Crystal record: TaHfW4 (C2/m)

This crystal was derived from TaNbW4 (C2/m) by replacing Nb by Hf.

How was it computed?
The geometry is from r2SCAN (VASP, 450 eV cutoff) under symmetry constraints. Single-point runs followed with RPA@r2SCAN (VASP). Values from the machine-learned potential PET-MAD-S 1.6 follow a separate relaxation.

Computing times, on virtual CPUs of a shared Intel Xeon server
Method | k-points | One run
r2SCAN (VASP) | 13×13×6 | not given
r2SCAN (GPAW) | 13×13×6 | 13 min on 8 CPUs
RPA@r2SCAN (VASP) | n/a | not given
PET-MAD-S 1.6 | n/a | under 1 s on 1 CPU
One run is the wall time to compute the 6-atom cell from scratch, at fixed geometry with those k-points, plus any analysis of its bands, orbitals and charges, which differs between methods. The RPA's time for a cell covers about twenty starts of its program, on the primitive cell and several k-meshes, which count as one run.

The RPA's numerical error is about 5 meV per atom in a crystal with a clear gap and 15 in one without, or at times three times that, so it doesn't resolve smaller differences. The density of states is a broadened average over interpolated bands, and can be 20% or more from the value at the Fermi level itself.

Where are the atoms?
The crystal is monoclinic (C2/m). Its primitive cell in fractional coordinates:
a, b, c = 5.429, 5.429, 6.434 Å; α, β, γ = 107.27°, 107.27°, 34.41°
Hf 0 0 0.5
Ta 0 0 0
W 0.3256 0.3256 0.1593
W 0.6744 0.6744 0.8407
W 0.3248 0.3248 0.6657
W 0.6752 0.6752 0.3343

What is known of its stability?
At 0 K, PET-MAD-S 1.6 finds no imaginary vibration in a supercell of 48 atoms.

What does the calculation predict?
Formation energy (eV/atom): r2SCAN gives −0.039, RPA@r2SCAN gives −0.006, PET-MAD-S 1.6 gives −0.051
Volume per atom (Å³): r2SCAN gives 16.98, PET-MAD-S 1.6 gives 17.00
Bulk modulus (GPa): PET-MAD-S 1.6 gives 189
Density of states at E_F (states/eV per atom): r2SCAN gives 0.60

It has no band gap in r2SCAN.